Crystal record: CaLaYZn (I4/mmm)

This crystal was built from CaLa2Zn (P4/mmm) by replacing 50% of the La by Pr in an ordered pattern, then replacing Pr by Y.

The DFT code relaxed the cell in PBEsol, with the DFT code's soft PAW datasets, plane waves to 420 eV, Gaussian smearing of 0.1 eV. A copy was also relaxed with the hybrid HSE06 and the machine-learned potential PET-OMat-S.

Computing times, on virtual CPUs of a shared AMD EPYC server
Method | k-points | One run
PBEsol | 7×7×7 | 22 s on 1 CPU
r2SCAN | 7×7×7 | 67 s on 1 CPU
HSE06 | 6×6×6 | 2.5 min on 12 CPUs
PET-OMat-S | n/a | under 1 s on 1 CPU
One run is the wall time to compute the 8-atom cell from scratch, at fixed geometry with those k-points, plus any analysis of its bands, orbitals and charges, which differs between methods.

HSE06 tends to make a metal's bands too wide and its moments too large, so a GGA is often nearer to measurement. The density of states is a broadened average over interpolated bands, and can be 20% or more from the value at the Fermi level itself.

Property | Method and value
Formation energy (eV/atom) | PBEsol gives −0.100, HSE06 gives −0.154, PET-OMat-S gives −0.115
Volume per atom (Å³) | PBEsol gives 30.15, HSE06 gives 32.71, PET-OMat-S gives 31.97
Bulk modulus (GPa) | PBEsol gives 33, PET-OMat-S gives 29
Density of states at E_F (states/eV per atom) | PBEsol gives 1.22, HSE06 gives 0.61
Shear modulus (GPa) | PBEsol gives 20, PET-OMat-S gives 16
Debye temperature from elasticity (K) | PBEsol gives 224, PET-OMat-S gives 203

It has no band gap in PBEsol, and the states at the Fermi level are mainly Y d and La d. It has none in HSE06 either.

At 0 K, PBEsol finds no imaginary vibration at the zone centre.

data_CaLaYZn
_symmetry_space_group_name_H-M 'I4/mmm'
_symmetry_Int_Tables_number 139
_cell_length_a 5.207
_cell_length_b 5.207
_cell_length_c 17.792
_cell_angle_alpha 90
_cell_angle_beta 90
_cell_angle_gamma 90
loop_
_atom_site_label
_atom_site_fract_x
_atom_site_fract_y
_atom_site_fract_z
Ca1 0 0.5 0
Zn1 0 0.5 0.25
Y1 0 0 0.1619
La1 0 0 0.3491